Crystal record: Ti7Sb (I4/mmm)

Ti7Sb was derived from Ti7Bi (I4/mmm) by replacing Bi by Sb.

VASP relaxed the cell in r2SCAN, with PBE PAW potentials (Ti_sv, Sb), a 450 eV cutoff, Gaussian smearing of 0.1 eV. That geometry also served for RPA@r2SCAN (VASP). A copy was also relaxed with PBEsol (VASP).

Computing times, on virtual CPUs of a shared Intel Xeon server
Method | k-points | One run
r2SCAN (VASP) | 9×9×9 | 5.1 min on 4 CPUs
PBEsol (VASP) | 9×9×9 | 3.7 min on 2 CPUs
TASK (VASP) | 9×9×9 | 29 min on 2 CPUs
RPA@r2SCAN (VASP) | n/a | 3.4 h on 16 CPUs
One run is the wall time to compute the 8-atom cell from scratch, at fixed geometry with those k-points, plus any analysis of its bands, orbitals and charges, which differs between methods. The RPA's time for a cell covers about twenty starts of its program, on the primitive cell and several k-meshes, which count as one run.

The RPA's numerical error is about 5 meV per atom in a crystal with a clear gap and 15 in one without, or at times three times that, so it doesn't resolve smaller differences. The density of states is a broadened average over interpolated bands, and can be 20% or more from the value at the Fermi level itself. The k-mesh alone can make changes of about 3% in the density of states, so its trend here is hardly resolved.

The crystal is tetragonal (I4/mmm). Its primitive cell in extended XYZ format, in Å:
8
Lattice="-2.8557 0 -2.8557 2.8557 0 -2.8557 -2.8557 -8.6742 0" pbc="T T T"
Ti 0 0 0
Ti 0 -4.297 -2.856
Ti -2.856 -4.377 -2.856
Ti -1.428 -6.417 -4.284
Ti -1.428 -2.257 -1.428
Ti -1.428 -6.417 -1.428
Ti -1.428 -2.257 -4.284
Sb 0 0 -2.856

Formation energy (eV/atom): r2SCAN gives −0.184, PBEsol gives −0.179, RPA@r2SCAN gives −0.178
Volume per atom (Å³): r2SCAN gives 17.68, PBEsol gives 17.02
Density of states at E_F (states/eV per atom): r2SCAN gives 1.14, PBEsol gives 1.35

It has no band gap in r2SCAN, and the states at the Fermi level are mainly Ti d. The tight-binding model GFN1-xTB has no result, as it failed a test of convergence.

At 0 K, the machine-learned potential PET-MAD-S 1.6 finds no imaginary vibration in a supercell of 32 atoms.